Relaxed structures: Hf2GaC

One point defect at a time was put into Hf2GaC: Ga-on-C antisite; Hf-on-Ga antisite; Hf vacancy (site 2 of 2). The perfect cell has 28 atoms. Its lattice was held, and the atoms relaxed.

A neutral Ga-on-C antisite in Hf2GaC (R3m), 28-atom cell, relaxed in r2SCAN:
{"group": "R3", "cell": {"a": 8.642, "c": 21.113}, "sites": [["C", "9b", 0.0427, 0.8071, 0.4854], ["C", "9b", 0.1446, 0.4312, 0.8155], ["Ga", "3a", 0, 0, 0.8339], ["Ga", "3a", 0, 0, 0.985], ["Ga", "9b", 0.0418, 0.8263, 0.6545], ["Ga", "9b", 0.1402, 0.4643, 0.9858], ["Hf", "3a", 0, 0, 0.2085], ["Hf", "3a", 0, 0, 0.4289], ["Hf", "9b", 0.0457, 0.8064, 0.0912], ["Hf", "9b", 0.0544, 0.61, 0.5535], ["Hf", "9b", 0.1325, 0.414, 0.4258], ["Hf", "9b", 0.1383, 0.4294, 0.2117]]}

A neutral Ga-on-C antisite in Hf2GaC (R3m), 28-atom cell, relaxed in PBEsol:
{"group": "R3", "cell": {"a": 8.575, "c": 21.031}, "sites": [["C", "9b", 0.0466, 0.2355, 0.8506], ["C", "9b", 0.1403, 0.7091, 0.1811], ["Ga", "3a", 0, 0, 0.0154], ["Ga", "3a", 0, 0, 0.1669], ["Ga", "9b", 0.0152, 0.2071, 0.6806], ["Ga", "9b", 0.1588, 0.7089, 0.0121], ["Hf", "3a", 0, 0, 0.5712], ["Hf", "3a", 0, 0, 0.7912], ["Hf", "9b", 0.0416, 0.2372, 0.455], ["Hf", "9b", 0.052, 0.2538, 0.2412], ["Hf", "9b", 0.111, 0.7232, 0.7801], ["Hf", "9b", 0.1399, 0.7125, 0.5754]]}

A neutral Hf-on-Ga antisite in Hf2GaC (R3m), 28-atom cell, relaxed in r2SCAN (doubtful: the result may have an error that comes from the set-up or the analysis):
{"group": "R3", "cell": {"a": 8.642, "c": 21.113}, "sites": [["C", "3a", 0, 0, 0.1006], ["C", "9b", 0.0485, 0.8119, 0.7709], ["C", "9b", 0.141, 0.4277, 0.1068], ["Ga", "9b", 0.041, 0.7875, 0.9391], ["Ga", "9b", 0.1453, 0.4132, 0.2732], ["Hf", "3a", 0, 0, 0.2715], ["Hf", "3a", 0, 0, 0.5018], ["Hf", "3a", 0, 0, 0.7129], ["Hf", "9b", 0.0465, 0.807, 0.1626], ["Hf", "9b", 0.048, 0.8108, 0.3825], ["Hf", "9b", 0.138, 0.4268, 0.7113], ["Hf", "9b", 0.1393, 0.4294, 0.5003]]}

A neutral Hf-on-Ga antisite in Hf2GaC (R3m), 28-atom cell, relaxed in PBEsol (doubtful: the result may have an error that comes from the set-up or the analysis):
{"group": "R3", "cell": {"a": 8.575, "c": 21.031}, "sites": [["C", "3a", 0, 0, 0.8975], ["C", "9b", 0.0465, 0.2384, 0.5602], ["C", "9b", 0.1448, 0.7147, 0.8955], ["Ga", "9b", 0.0606, 0.2494, 0.3937], ["Ga", "9b", 0.1265, 0.7072, 0.7274], ["Hf", "3a", 0, 0, 0.2873], ["Hf", "3a", 0, 0, 0.4994], ["Hf", "3a", 0, 0, 0.7285], ["Hf", "9b", 0.0439, 0.2372, 0.167], ["Hf", "9b", 0.0448, 0.2392, 0.9547], ["Hf", "9b", 0.1398, 0.7137, 0.5033], ["Hf", "9b", 0.1431, 0.7145, 0.285]]}

A neutral Hf vacancy (site 2 of 2) in Hf2GaC (R3m), 28-atom cell, relaxed in r2SCAN:
{"group": "R3", "cell": {"a": 8.642, "c": 21.113}, "sites": [["C", "3a", 0, 0, 0.5336], ["C", "9b", 0.0442, 0.808, 0.1989], ["C", "9b", 0.1339, 0.4192, 0.5335], ["Ga", "3a", 0, 0, 0.7028], ["Ga", "9b", 0.0414, 0.8043, 0.3683], ["Ga", "9b", 0.0899, 0.359, 0.7018], ["Hf", "3a", 0, 0, 0.1392], ["Hf", "9b", 0.0447, 0.8149, 0.8114], ["Hf", "9b", 0.0514, 0.8115, 0.5931], ["Hf", "9b", 0.1403, 0.4287, 0.9264], ["Hf", "9b", 0.1466, 0.4287, 0.1412]]}

A neutral Hf vacancy (site 2 of 2) in Hf2GaC (R3m), 28-atom cell, relaxed in PBEsol:
{"group": "R3", "cell": {"a": 8.575, "c": 21.031}, "sites": [["C", "3a", 0, 0, 0.4665], ["C", "9b", 0.0479, 0.2465, 0.1331], ["C", "9b", 0.1416, 0.7114, 0.4673], ["Ga", "3a", 0, 0, 0.2976], ["Ga", "9b", 0.0371, 0.4332, 0.6316], ["Ga", "9b", 0.1366, 0.7098, 0.2984], ["Hf", "3a", 0, 0, 0.8606], ["Hf", "9b", 0.0457, 0.2382, 0.7403], ["Hf", "9b", 0.0515, 0.2382, 0.5255], ["Hf", "9b", 0.1443, 0.7173, 0.0738], ["Hf", "9b", 0.1476, 0.7114, 0.8552]]}
